Relaxed structures: Hg2Zn3S5

Films of Hg2Zn3S5 with (100) faces were cut to different thicknesses. Each has the bulk's composition, and bare surfaces. Indices refer to the conventional cell of the ordered crystal (Imm2). The in-plane lattice was held at the bulk's, and all atoms relaxed.

The (100) surface of Hg2Zn3S5 (Imm2), 3.9 Å film, relaxed in HSE06:
20
Lattice="5.6165 0 0 0 19.9583 0 0 0 14.9505" pbc="T T F"
S 1.737 3.834 6.284
S 1.52 8.071 6.298
S 1.52 11.887 6.298
S 1.737 16.124 6.284
S 1.538 0 6.579
Zn 2.535 9.979 7.026
Hg 2.65 6.006 7.087
Hg 2.65 13.952 7.087
Zn 2.588 1.928 7.212
Zn 2.588 18.03 7.212
Zn 5.396 8.051 7.738
Zn 5.396 11.907 7.738
Zn 5.343 0 7.924
Hg 5.458 3.973 7.863
Hg 5.458 15.985 7.863
S 4.347 9.979 8.371
S 4.328 1.908 8.653
S 4.545 6.145 8.666
S 4.545 13.813 8.666
S 4.328 18.05 8.653

The (100) surface of Hg2Zn3S5 (Imm2), 3.9 Å film, relaxed in PBEsol:
20
Lattice="5.5594 0 0 0 19.755 0 0 0 14.9505" pbc="T T F"
S 1.732 3.784 6.264
S 1.499 7.991 6.296
S 1.499 11.764 6.296
S 1.732 15.971 6.264
S 1.514 0 6.574
Zn 2.497 9.878 7.044
Hg 2.629 5.939 7.106
Hg 2.629 13.816 7.106
Zn 2.558 1.905 7.223
Zn 2.558 17.85 7.223
Zn 5.338 7.973 7.728
Zn 5.338 11.782 7.728
Hg 5.409 3.939 7.844
Hg 5.409 15.816 7.844
Zn 5.277 0 7.907
S 4.294 9.878 8.376
S 4.279 1.886 8.654
S 4.511 6.094 8.687
S 4.511 13.661 8.687
S 4.279 17.869 8.654

The (100) surface of Hg2Zn3S5 (Imm2), 3.9 Å film, relaxed in r2SCAN:
20
Lattice="5.5937 0 0 0 19.9422 0 0 0 14.9505" pbc="T T F"
S 1.75 3.812 6.266
S 1.507 8.072 6.303
S 1.507 11.87 6.303
S 1.75 16.13 6.266
S 1.525 0 6.592
Zn 2.51 9.971 7.033
Hg 2.641 5.994 7.1
Hg 2.641 13.948 7.1
Zn 2.572 1.92 7.218
Zn 2.572 18.022 7.218
Zn 5.369 8.051 7.732
Zn 5.369 11.891 7.732
Zn 5.307 0 7.918
Hg 5.438 3.977 7.85
Hg 5.438 15.965 7.85
S 4.322 9.971 8.358
S 4.304 1.899 8.648
S 4.304 18.043 8.648
S 4.547 6.159 8.684
S 4.547 13.784 8.684

The (100) surface of Hg2Zn3S5 (Imm2), 5.9 Å film, relaxed in HSE06:
30
Lattice="5.6165 0 0 0 19.9583 0 0 0 16.901" pbc="T T F"
S 1.555 3.797 6.227
S 1.555 16.161 6.227
S 1.397 8.126 6.43
S 1.397 11.833 6.43
S 1.402 0 6.463
Hg 2.545 5.98 6.733
Hg 2.545 13.978 6.733
Zn 2.596 1.889 6.873
Zn 2.608 9.979 6.919
Zn 2.596 18.069 6.873
Zn 0.125 0 8.45
S 4.281 1.883 8.45
Hg 0.252 3.941 8.45
S 4.471 6.079 8.45
Zn 0.161 8.045 8.45
S 4.341 9.979 8.45
Zn 0.161 11.913 8.45
S 4.471 13.879 8.45
Hg 0.252 16.017 8.45
S 4.281 18.075 8.45
Zn 2.596 1.889 10.027
Zn 2.608 9.979 9.982
Zn 2.596 18.069 10.027
Hg 2.545 5.98 10.168
Hg 2.545 13.978 10.168
S 1.402 0 10.438
S 1.397 8.126 10.471
S 1.397 11.833 10.471
S 1.555 3.797 10.674
S 1.555 16.161 10.674

The (100) surface of Hg2Zn3S5 (Imm2), 5.9 Å film, relaxed in PBEsol:
30
Lattice="5.5594 0 0 0 19.755 0 0 0 16.901" pbc="T T F"
S 1.538 3.746 6.215
S 1.538 16.009 6.215
S 1.37 8.048 6.44
S 1.37 11.707 6.44
S 1.365 0 6.475
Hg 2.521 5.913 6.785
Hg 2.521 13.842 6.785
Zn 2.547 1.865 6.923
Zn 2.547 17.89 6.923
Zn 2.563 9.878 6.972
Zn 0.121 0 8.45
S 4.242 1.863 8.45
Hg 0.296 3.885 8.45
S 4.462 6.018 8.45
Zn 0.176 7.974 8.45
S 4.309 9.878 8.45
Zn 0.176 11.781 8.45
S 4.462 13.737 8.45
Hg 0.296 15.87 8.45
S 4.242 17.892 8.45
Zn 2.563 9.878 9.929
Zn 2.547 1.865 9.978
Zn 2.547 17.89 9.978
Hg 2.521 5.913 10.116
Hg 2.521 13.842 10.116
S 1.365 0 10.426
S 1.37 8.048 10.461
S 1.37 11.707 10.461
S 1.538 3.746 10.686
S 1.538 16.009 10.686

The (100) surface of Hg2Zn3S5 (Imm2), 5.9 Å film, relaxed in r2SCAN:
30
Lattice="5.5937 0 0 0 19.9422 0 0 0 16.901" pbc="T T F"
S 1.559 3.77 6.209
S 1.559 16.173 6.209
S 1.391 8.132 6.44
S 1.391 11.81 6.44
S 1.384 0 6.474
Hg 2.521 5.967 6.749
Hg 2.521 13.975 6.749
Zn 2.57 1.876 6.9
Zn 2.592 9.971 6.95
Zn 2.57 18.066 6.9
Zn 0.113 0 8.45
S 4.258 1.874 8.45
Hg 0.277 3.934 8.45
S 4.481 6.085 8.45
Zn 0.168 8.048 8.45
S 4.332 9.971 8.45
Zn 0.168 11.894 8.45
S 4.481 13.857 8.45
Hg 0.277 16.008 8.45
S 4.258 18.068 8.45
Zn 2.57 1.876 10.001
Zn 2.592 9.971 9.951
Zn 2.57 18.066 10.001
Hg 2.521 5.967 10.152
Hg 2.521 13.975 10.152
S 1.384 0 10.427
S 1.391 8.132 10.461
S 1.391 11.81 10.461
S 1.559 3.77 10.692
S 1.559 16.173 10.692
